Computed properties of TaNbPt3S2Se8 (Cm)

TaNbPt3S2Se8 was derived from Ta2Pt3S2Se8 (C2/m; itself made from PtSe2 by substitution) by replacing 50% of the Ta by Nb in an ordered pattern.

The geometry is from r2SCAN+D3(BJ) (VASP, 450 eV cutoff) under symmetry constraints. Values from rev-vdW-DF2 (VASP) follow a separate relaxation.

Computing times, on virtual CPUs of a shared AMD EPYC server
Method | k-points | One run
r2SCAN+D3(BJ) (VASP) | 9×4×9 | not given
r2SCAN+D3(BJ) (GPAW) | 9×4×9 | 64 min on 8 CPUs
rev-vdW-DF2 (VASP) | 9×4×9 | not given
MS0 (VASP) | 9×4×9 | not given
One run is the wall time to compute the 15-atom cell from scratch, at fixed geometry with those k-points, plus any analysis of its bands, orbitals and charges, which differs between methods.

The formation energy's elemental references include the S8 molecule. The density of states is a broadened average over interpolated bands, and can be 20% or more from the value at the Fermi level itself.

Formation energy (eV/atom): r2SCAN+D3(BJ) gives −0.623, rev-vdW-DF2 gives −0.543
Volume per atom (Å³): r2SCAN+D3(BJ) gives 21.28, rev-vdW-DF2 gives 21.03
Density of states within 0.4 eV of E_F (states/eV per atom): r2SCAN+D3(BJ) gives 0.31, rev-vdW-DF2 gives 0.35

It has no band gap in r2SCAN+D3(BJ), and the states at the Fermi level are mainly Nb d, Se p and Ta d.

The crystal is monoclinic (Cm). Its primitive cell in POSCAR format:
TaNbPt3S2Se8
1.0
0 3.5888 0
-2.4176 0 7.986
11.1097 -1.7944 0.0836
S Se Nb Ta Pt
2 8 1 1 3
Direct
0.6061 0.4882 0.2123
0.3937 0.5117 0.7874
0.2137 0.3113 0.4275
0.7862 0.6869 0.5724
0.1733 0.8456 0.3465
0.0155 0.7156 0.0309
0.587 0.0788 0.174
0.4137 0.9218 0.8273
0.9844 0.2838 0.9689
0.826 0.1573 0.6519
0.2942 0.9222 0.5883
0.7063 0.0774 0.4126
0.9016 0.7062 0.8032
0.0984 0.2936 0.1968
0.4999 0.4997 0.9998